Computed properties of W2NbIr (Ama2)

This crystal was modelled from Ta2NbIr (Ama2) by replacing Ta by W.

r2SCAN: meta-GGA DFT, gave the structure
HSE06: hybrid DFT, relaxed for itself
PBEsol: plane-wave DFT, relaxed for itself
PET-OMAD-S: machine-learned potential, relaxed for itself

Computing times, on virtual CPUs of a shared AMD EPYC server
Method | k-points | One run
r2SCAN | 7×7×7 | 92 s on 1 CPU
PBEsol | 7×7×7 | 57 s on 1 CPU
r2SCAN+D3(BJ)-ATM | 7×7×7 | 58 s on 1 CPU
HSE06 | 6×6×6 | 95 s on 4 CPUs
PET-OMAD-S | n/a | under 1 s on 1 CPU
One run is the wall time to compute the 8-atom cell from scratch, at fixed geometry with those k-points, plus any analysis of its bands, orbitals and charges, which differs between methods.

HSE06 tends to make a metal's bands too wide and its moments too large, so a GGA is often nearer to measurement. The density of states is a broadened average over interpolated bands, and can be 20% or more from the value at the Fermi level itself.

The crystal is orthorhombic, Ama2 (No. 40), with a = 5.045 Å, b = 7.146 Å, c = 7.101 Å. Its sites are Nb 4b (1/4, 0.374, 0.123); W 4a (0, 0, 0.006), 4b (1/4, 0.121, 0.371); Ir 4b (1/4, 0.243, 0.749).

Property | r2SCAN | HSE06 | PBEsol | PET-OMAD-S
Formation energy (eV/atom) | −0.163 | −0.172 | −0.156 | −0.159
Volume per atom (Å³) | 16.00 | 15.85 | 15.76 | 15.78
Bulk modulus (GPa) | n/a | n/a | 300 | 279
Density of states at E_F (states/eV per atom) | 0.93 | 0.70 | 1.00 | n/a
Shear modulus (GPa) | n/a | n/a | 130 | 113
Debye temperature from elasticity (K) | n/a | n/a | 366 | 340
Highest phonon at Γ (cm⁻¹) | n/a | n/a | 310 | 287

It has no band gap in r2SCAN, and the states at the Fermi level are mainly W d and Ir d. It has none in HSE06 either.

At 0 K, PBEsol finds an imaginary vibration in a supercell of 64 atoms, which may only come from too few k-points.